Rb2MnSn2O6 (C2221)

The starting structure is that of K2ZnGe2O6 (C2221), with Zn replaced by Mn, K replaced by Rb, and Ge replaced by Sn.

VASP relaxed the atoms and the lattice in PBE+U, with PBE PAW potentials (O, Mn_pv, Rb_sv, Sn_d), a 520 eV cutoff, Gaussian smearing of 0.05 eV, U = 3.9 eV on Mn d and 4×4×2 k-points along the computed cell's own vectors. r2SCAN was run once at that geometry, with no U, from the same starting spins. The spins are collinear and spin–orbit coupling is left out, so no moment has an orbital part. An atom's moment is the part within a sphere round it, so the atoms' moments needn't add up to the cell's. In a test, such moments on V to Ni lay typically 0.2 to 0.4 μB from measured ordered moments. In a test, a search of spin orders like the one below ended with antiparallel spins for three in four known antiferromagnets, and with parallel ones for seven in eight ferromagnets.

Computing times, on virtual CPUs of a shared Intel Xeon server
Method | k-points | Work | Runs | Total CPU time
PBE+U (VASP) | 4×4×2 | 1 cell of 22 atoms, relaxed | 3 | 1.9 h
r2SCAN (VASP) | 4×4×2 | 1 cell of 22 atoms, fixed geometry | 1 | 73 min
A total includes any relaxation, mostly from another method's geometry, and further runs for band edges, spin states, other properties or references, whose cells and meshes can differ.

The PBE+U formation energy is against the pure elements, each relaxed by the same method but with no U on Mn. It includes the fitted corrections of Wang et al. (2021) that the Materials Project uses: −0.687 eV for each O and −1.668 eV for each Mn. In a test on known compounds, such values lay typically 0.05 eV per atom from measured enthalpies, and over 0.18 in one case of ten. It doesn't show whether the crystal is stable against other compounds.

The crystal is orthorhombic, C2221 (No. 20), with a = 7.010 Å, b = 10.851 Å, c = 11.849 Å. These and the sites are of the conventional cell, and the computed one has 22 atoms.

Element | Site | Position | Spin moment in PBE+U (μB) | Spin moment in r2SCAN (μB)
O | 8c | 0.2124, 0.1706, 0.1928 | 0.02 | 0.04
O | 8c | 0.1095, 0.3969, 0.3807 | 0.02 | 0.04
O | 4a | 0.0078, 0, 0 | 0.01 | 0.01
O | 4b | 0, 0.0925, 3/4 | 0.01 | 0.00
Mn | 4b | 0, 0.2903, 1/4 | 4.57 | 4.46
Rb | 8c | 0.1007, 0.6741, 0.0800 | 0.00 | 0.00
Sn | 8c | 0.1651, 0.0017, 0.1431 | 0.02 | 0.02

Net spin moment of the 22-atom cell: PBE+U gives 10.00 μB, r2SCAN gives 9.98 μB
Formation energy: PBE+U gives −1.928 eV/atom
Volume: PBE+U gives 20.48 Å³ per atom

In PBE+U the state given has parallel spins, and a gap at the computed k-points. Its spins started with sizes of 5 μB on Mn. The crystal was first relaxed from a start with parallel spins, and one other pattern of signs was then tried at that geometry. The first state is the one given. The other had antiparallel spins that cancel, and lay within 1 meV per atom of Mn of it, above or below. So small a difference leaves the true order open. The relaxation kept the symmetry of the atoms and their starting spins. Any distortions of under 0.02 Å were then averaged out.